Na2PtF6 (P-3m1)

This crystal was derived from K2PtF6 (P-3m1) by replacing K by Na.

Structure relaxed by PBEsol in the program VASP. Also run on that structure: the hybrid HSE06@PBE (GPAW). Relaxed separately: the machine-learned potential PET-MAD-S 1.6.

Computing times, on virtual CPUs of a shared Intel Xeon server
Method | k-points | One run
PBEsol (VASP) | 5×5×5 | not given
SCAN (VASP) | 5×5×5 | not given
HSE06@PBE (GPAW) | 3×3×3 | 64 s on 2 CPUs
PET-MAD-S 1.6 | n/a | under 1 s on 1 CPU
One run is the wall time to compute the 9-atom cell from scratch, at fixed geometry with those k-points, plus any analysis of its bands, orbitals and charges, which differs between methods.

A machine-learned potential finds that this structure, once disturbed, distorts and gains at least 67 meV per atom. Spin-orbit coupling is left out of the properties listed below, though the crystal holds Pt.

data_Na2PtF6
_symmetry_space_group_name_H-M 'P-3m1'
_symmetry_Int_Tables_number 164
_cell_length_a 5.612
_cell_length_b 5.612
_cell_length_c 4.121
_cell_angle_alpha 90
_cell_angle_beta 90
_cell_angle_gamma 120
loop_
_atom_site_label
_atom_site_fract_x
_atom_site_fract_y
_atom_site_fract_z
F1 0.174 0.3479 0.2347
Na1 0.6667 0.3333 0.2664
Pt1 0 0 0

Pt has 6 F at 1.95 Å.

Property | Method and value
Band gap (eV) | PBEsol gives 2.26, HSE06@PBE gives 4.52
Formation energy (eV/atom) | PBEsol gives −2.022, PET-MAD-S 1.6 gives −2.253
Volume per atom (Å³) | PBEsol gives 12.49, PET-MAD-S 1.6 gives 12.37
Mean static permittivity | PBEsol gives 25.1
Harmonic-mean hole mass (m_e) | PBEsol gives 3.30
Mean electronic permittivity | PBEsol gives 2.50

In PBEsol the gap is indirect; the valence edge is mainly Pt d and F p; the conduction edge is mainly Pt d and F p. In Quantum ESPRESSO, PBEsol gives a mean static permittivity of 22.6.

At 0 K, PBEsol finds it unstable against strain.